Relaxed structures: TiIrO4

One point defect at a time was put into TiIrO4: Ti vacancy; Ir-on-Ti antisite; Ti-on-Ir antisite. The perfect cell has 30 atoms. Its lattice was held, and the atoms relaxed.

A neutral Ti vacancy in TiIrO4 (I-4m2), 30-atom cell, relaxed in PBE (VASP):
{"group": "I-4", "cell": {"a": 8.64, "c": 9.876}, "sites": [["Ir", "2c", 0, 0.5, 0.25], ["Ir", "8g", 0.0951, 0.1915, 0.7515], ["O", "4e", 0, 0, 0.2449], ["O", "4f", 0, 0.5, 0.0449], ["O", "8g", 0.0995, 0.203, 0.549], ["O", "8g", 0.1036, 0.6949, 0.712], ["O", "8g", 0.1062, 0.6961, 0.2917], ["O", "8g", 0.1064, 0.2102, 0.9507], ["Ti", "8g", 0.1105, 0.6948, 0.5019]]}

A neutral Ir-on-Ti antisite in TiIrO4 (I-4m2), 30-atom cell, relaxed in PBE (VASP):
{"group": "I-4", "cell": {"a": 8.64, "c": 9.876}, "sites": [["Ir", "2a", 0, 0, 0], ["Ir", "2c", 0, 0.5, 0.25], ["Ir", "8g", 0.0991, 0.201, 0.7529], ["O", "4e", 0, 0, 0.2046], ["O", "4f", 0, 0.5, 0.0431], ["O", "8g", 0.0985, 0.7015, 0.2951], ["O", "8g", 0.0998, 0.1987, 0.5441], ["O", "8g", 0.1, 0.699, 0.7043], ["O", "8g", 0.1013, 0.2038, 0.9593], ["Ti", "8g", 0.0951, 0.7019, 0.4973]]}

A neutral Ti-on-Ir antisite in TiIrO4 (I-4m2), 30-atom cell, relaxed in PBE (VASP):
{"group": "I-4", "cell": {"a": 8.64, "c": 9.876}, "sites": [["Ir", "8g", 0.0942, 0.2027, 0.7483], ["O", "4e", 0, 0, 0.2068], ["O", "4f", 0, 0.5, 0.0465], ["O", "8g", 0.0956, 0.2037, 0.5407], ["O", "8g", 0.0962, 0.2023, 0.9571], ["O", "8g", 0.0987, 0.6981, 0.2951], ["O", "8g", 0.1037, 0.7016, 0.707], ["Ti", "2a", 0, 0, 0], ["Ti", "2c", 0, 0.5, 0.25], ["Ti", "8g", 0.1, 0.6985, 0.4922]]}
